Relaxed structures: TiFe3Co2

Biaxial strain was applied to TiFe3Co2 in the (010) plane. Positive strain is tensile. Indices refer to the conventional cell of the ordered crystal (Cmmm). On the cubic axes of the simpler crystal in which Ti and Co aren't told apart, (010) is of the type {110}. The atoms and the rest of the lattice relaxed, so that the only stress is the imposed one.

TiFe3Co2 (Cmmm), -1% biaxial strain in the (010) plane, spin-polarized, relaxed in PBE (VASP) (doubtful):
{"group": "Cmmm", "cell": {"a": 3.964, "b": 12.263, "c": 2.921}, "sites": [["Co", "4j", 0, 0.1678, 0.5], ["Fe", "2a", 0, 0, 0], ["Fe", "4i", 0, 0.329, 0], ["Ti", "2c", 0, 0.5, 0.5]]}

TiFe3Co2 (Cmmm), -2% biaxial strain in the (010) plane, spin-polarized, relaxed in PBE (VASP) (doubtful):
{"group": "Cmmm", "cell": {"a": 3.924, "b": 12.358, "c": 2.892}, "sites": [["Co", "4j", 0, 0.168, 0.5], ["Fe", "2a", 0, 0, 0], ["Fe", "4i", 0, 0.3292, 0], ["Ti", "2c", 0, 0.5, 0.5]]}

TiFe3Co2 (Cmmm), -3% biaxial strain in the (010) plane, spin-polarized, relaxed in PBE (VASP) (doubtful):
{"group": "Cmmm", "cell": {"a": 3.884, "b": 12.45, "c": 2.862}, "sites": [["Co", "4j", 0, 0.1682, 0.5], ["Fe", "2a", 0, 0, 0], ["Fe", "4i", 0, 0.3294, 0], ["Ti", "2c", 0, 0.5, 0.5]]}

TiFe3Co2 (Cmmm), -3% biaxial strain in the (010) plane, other dimensions held, spin-polarized, relaxed in PBE (VASP) (doubtful):
{"group": "Cmmm", "cell": {"a": 3.884, "b": 12.168, "c": 2.862}, "sites": [["Co", "4j", 0, 0.1682, 0.5], ["Fe", "2a", 0, 0, 0], ["Fe", "4i", 0, 0.3295, 0], ["Ti", "2c", 0, 0.5, 0.5]]}
